Relaxed structures: Te

A uniaxial stress strained pure Te along [1-100]. Positive strain is tensile. The atoms and the rest of the lattice relaxed, so that the only stress is the imposed one.

Te (P3121), -2% uniaxial strain along [1-100], relaxed in PBE+D3(BJ) (ABINIT):
{"group": "C2", "cell": {"a": 7.314, "b": 4.335, "c": 5.988, "beta": 90.67}, "sites": [["Te", "2a", 0, 0.7117, 0], ["Te", "4c", 0.1458, 0.1441, 0.3336]]}

Te (P3121), -1% uniaxial strain along [1-100], relaxed in PBE+D3(BJ) (ABINIT):
{"group": "C2", "cell": {"a": 7.388, "b": 4.321, "c": 5.972, "beta": 90.33}, "sites": [["Te", "2a", 0, 0.7115, 0], ["Te", "4c", 0.1451, 0.1443, 0.3335]]}

Te (P3121), +2% uniaxial strain along [1-100], other dimensions held, relaxed in PBE+D3(BJ) (ABINIT):
{"group": "C2", "cell": {"a": 7.612, "b": 4.309, "c": 5.955, "beta": 90.0}, "sites": [["Te", "2a", 0, 0.7118, 0], ["Te", "4c", 0.1412, 0.1441, 0.3338]]}
